SnGeSeS (Amm2)

SnGeSeS was modelled from SnGeSeTe (Amm2; itself made from GeTe by substitution) by replacing Te by S.

How was it computed?
PBEsol: plane-wave DFT (VASP), gave the structure
PET-OMAD-S: machine-learned potential, relaxed for itself
r2SCAN: meta-GGA DFT (VASP), at the PBEsol geometry

Computing times, on virtual CPUs of a shared server
Method | k-points | One run
PBEsol (VASP) | 4×4×4 | 3.6 min on 2 CPUs
r2SCAN (VASP) | 4×4×4 | 5.3 min on 1 CPU
PET-OMAD-S | n/a | under 1 s on 1 CPU
One run is the wall time to compute the 12-atom cell from scratch, at fixed geometry with those k-points, plus any analysis of its bands, orbitals and charges, which differs between methods.

A machine-learned potential finds that this structure, once disturbed, distorts and gains at least 39 meV per atom. The formation energy's elemental references include the S8 molecule.

Where are the atoms?
The crystal is orthorhombic (Amm2). Its primitive cell in extended XYZ format, in Å:
12
Lattice="0 5.7011 0 -2.841 0 8.5207 2.841 0 8.5207" pbc="T T T"
Ge 0 0 0.262
Ge 0 0 11.383
Ge 0 2.851 2.751
Se 0 2.851 5.462
Se 0 0 14.026
Se 0 0 8.545
Sn 0 0 5.675
Sn 0 2.851 8.678
Sn 0 2.851 14.284
S 0 2.851 11.349
S 0 2.851 0.1
S 0 0 2.692

What does the calculation predict?
Band gap (eV): PBEsol gives 0.07, r2SCAN gives 0.16
Formation energy (eV/atom): PBEsol gives −0.304, PET-OMAD-S gives −0.313
Volume per atom (Å³): PBEsol gives 23.00, PET-OMAD-S gives 22.97

What is known of its stability?
At 0 K, PET-OMAD-S finds it unstable, with imaginary vibration at the zone centre (down to 134i cm⁻¹).